Relaxed structures: SbVSe2Te2

Biaxial strain was applied to SbVSe2Te2 in the (100) plane. Positive strain is tensile. Indices refer to the conventional cell of the ordered crystal (P2/m). The atoms and the rest of the lattice relaxed, so that the only stress is the imposed one.

SbVSe2Te2 (P2/m), -1% biaxial strain in the (100) plane, spin-polarized, relaxed in PBEsol (VASP):
{"group": "P2/m", "cell": {"a": 6.107, "b": 3.607, "c": 6.942, "beta": 90.78}, "sites": [["Sb", "1a", 0, 0, 0], ["Se", "2n", 0.2383, 0.5, 0.7879], ["Te", "2m", 0.2786, 0, 0.3475], ["V", "1f", 0, 0.5, 0.5]]}

SbVSe2Te2 (P2/m), +1% biaxial strain in the (100) plane, spin-polarized, relaxed in PBEsol (VASP):
{"group": "P2/m", "cell": {"a": 5.943, "b": 3.68, "c": 7.082, "beta": 90.87}, "sites": [["Sb", "1a", 0, 0, 0], ["Se", "2n", 0.2389, 0.5, 0.7868], ["Te", "2m", 0.2809, 0, 0.3496], ["V", "1f", 0, 0.5, 0.5]]}

SbVSe2Te2 (P2/m), +2% biaxial strain in the (100) plane, spin-polarized, relaxed in PBEsol (VASP):
{"group": "P2/m", "cell": {"a": 5.872, "b": 3.717, "c": 7.152, "beta": 90.95}, "sites": [["Sb", "1a", 0, 0, 0], ["Se", "2n", 0.2387, 0.5, 0.7864], ["Te", "2m", 0.2816, 0, 0.3508], ["V", "1f", 0, 0.5, 0.5]]}

SbVSe2Te2 (P2/m), +2% biaxial strain in the (100) plane, other dimensions held, spin-polarized, relaxed in PBEsol (VASP):
{"group": "P2/m", "cell": {"a": 6.021, "b": 3.717, "c": 7.152, "beta": 90.79}, "sites": [["Sb", "1a", 0, 0, 0], ["Se", "2n", 0.2331, 0.5, 0.7857], ["Te", "2m", 0.2768, 0, 0.3507], ["V", "1f", 0, 0.5, 0.5]]}
